Relaxed structures: NaLaIn2I6

A uniaxial stress strained NaLaIn2I6 along [0001]. Positive strain is tensile. The atoms and the rest of the lattice relaxed, so that the only stress is the imposed one.

NaLaIn2I6 (R3), -1.5% uniaxial strain along [0001], relaxed in HSE06 (VASP):
{"group": "R3", "cell": {"a": 8.586, "c": 21.647}, "sites": [["I", "9b", 0.008, 0.3992, 0.761], ["I", "9b", 0.0258, 0.6279, 0.262], ["In", "3a", 0, 0, 0.2021], ["In", "3a", 0, 0, 0.7072], ["La", "3a", 0, 0, 0.5036], ["Na", "3a", 0, 0, 0.9981]]}

NaLaIn2I6 (R3), -1.5% uniaxial strain along [0001], relaxed in PBEsol (GPAW):
{"group": "R3", "cell": {"a": 8.431, "c": 20.866}, "sites": [["I", "9b", 0.0114, 0.3938, 0.76], ["I", "9b", 0.0243, 0.7206, 0.5974], ["In", "3a", 0, 0, 0.2004], ["In", "3a", 0, 0, 0.7087], ["La", "3a", 0, 0, 0.5029], ["Na", "3a", 0, 0, 0.9955]]}

NaLaIn2I6 (R3), -1.5% uniaxial strain along [0001], relaxed in r2SCAN (VASP):
{"group": "R3", "cell": {"a": 8.574, "c": 21.265}, "sites": [["I", "9b", 0.0629, 0.7072, 0.071], ["I", "9b", 0.0666, 0.3432, 0.5737], ["In", "3a", 0, 0, 0.2911], ["In", "3a", 0, 0, 0.797], ["La", "3a", 0, 0, 0.4968], ["Na", "3a", 0, 0, 0.0012]]}

NaLaIn2I6 (R3), -3% uniaxial strain along [0001], relaxed in HSE06 (VASP):
{"group": "R3", "cell": {"a": 8.629, "c": 21.317}, "sites": [["I", "9b", 0.0648, 0.7039, 0.0709], ["I", "9b", 0.0665, 0.3418, 0.573], ["In", "3a", 0, 0, 0.2909], ["In", "3a", 0, 0, 0.7972], ["La", "3a", 0, 0, 0.4971], ["Na", "3a", 0, 0, 0.0032]]}

NaLaIn2I6 (R3), -3% uniaxial strain along [0001], relaxed in PBEsol (GPAW):
{"group": "R3", "cell": {"a": 8.471, "c": 20.548}, "sites": [["I", "9b", 0.0123, 0.3946, 0.7595], ["I", "9b", 0.0234, 0.7212, 0.5978], ["In", "3a", 0, 0, 0.2013], ["In", "3a", 0, 0, 0.7107], ["La", "3a", 0, 0, 0.5021], ["Na", "3a", 0, 0, 0.9939]]}

NaLaIn2I6 (R3), -3% uniaxial strain along [0001], relaxed in r2SCAN (VASP):
{"group": "R3", "cell": {"a": 8.614, "c": 20.941}, "sites": [["I", "9b", 0.0108, 0.4008, 0.7591], ["I", "9b", 0.0245, 0.6278, 0.2628], ["In", "3a", 0, 0, 0.2039], ["In", "3a", 0, 0, 0.7112], ["La", "3a", 0, 0, 0.5024], ["Na", "3a", 0, 0, 0.9965]]}

NaLaIn2I6 (R3), -4.5% uniaxial strain along [0001], relaxed in HSE06 (VASP):
{"group": "R3", "cell": {"a": 8.667, "c": 20.988}, "sites": [["I", "9b", 0.009, 0.4003, 0.7598], ["I", "9b", 0.0286, 0.63, 0.2628], ["In", "3a", 0, 0, 0.2035], ["In", "3a", 0, 0, 0.711], ["La", "3a", 0, 0, 0.5022], ["Na", "3a", 0, 0, 0.9954]]}

NaLaIn2I6 (R3), -4.5% uniaxial strain along [0001], relaxed in PBEsol (GPAW):
{"group": "R3", "cell": {"a": 8.509, "c": 20.231}, "sites": [["I", "9b", 0.0133, 0.3951, 0.759], ["I", "9b", 0.0229, 0.722, 0.5981], ["In", "3a", 0, 0, 0.2023], ["In", "3a", 0, 0, 0.7127], ["La", "3a", 0, 0, 0.5011], ["Na", "3a", 0, 0, 0.9924]]}

NaLaIn2I6 (R3), -4.5% uniaxial strain along [0001], relaxed in r2SCAN (VASP):
{"group": "R3", "cell": {"a": 8.655, "c": 20.618}, "sites": [["I", "9b", 0.0115, 0.401, 0.7586], ["I", "9b", 0.026, 0.6289, 0.2631], ["In", "3a", 0, 0, 0.2049], ["In", "3a", 0, 0, 0.7133], ["La", "3a", 0, 0, 0.5015], ["Na", "3a", 0, 0, 0.9949]]}

NaLaIn2I6 (R3), -4.5% uniaxial strain along [0001], other dimensions held, relaxed in HSE06 (VASP):
{"group": "R3", "cell": {"a": 8.551, "c": 20.988}, "sites": [["I", "9b", 0.0095, 0.3992, 0.7593], ["I", "9b", 0.0253, 0.6295, 0.2626], ["In", "3a", 0, 0, 0.2039], ["In", "3a", 0, 0, 0.7113], ["La", "3a", 0, 0, 0.5025], ["Na", "3a", 0, 0, 0.9963]]}

NaLaIn2I6 (R3), -4.5% uniaxial strain along [0001], other dimensions held, relaxed in PBEsol (GPAW):
{"group": "R3", "cell": {"a": 8.392, "c": 20.231}, "sites": [["I", "9b", 0.0139, 0.3948, 0.7584], ["I", "9b", 0.023, 0.7189, 0.5982], ["In", "3a", 0, 0, 0.2023], ["In", "3a", 0, 0, 0.7129], ["La", "3a", 0, 0, 0.5017], ["Na", "3a", 0, 0, 0.9929]]}

NaLaIn2I6 (R3), -4.5% uniaxial strain along [0001], other dimensions held, relaxed in r2SCAN (VASP):
{"group": "R3", "cell": {"a": 8.536, "c": 20.618}, "sites": [["I", "9b", 0.0122, 0.3995, 0.7581], ["I", "9b", 0.0218, 0.6279, 0.2627], ["In", "3a", 0, 0, 0.2057], ["In", "3a", 0, 0, 0.7134], ["La", "3a", 0, 0, 0.5019], ["Na", "3a", 0, 0, 0.9963]]}
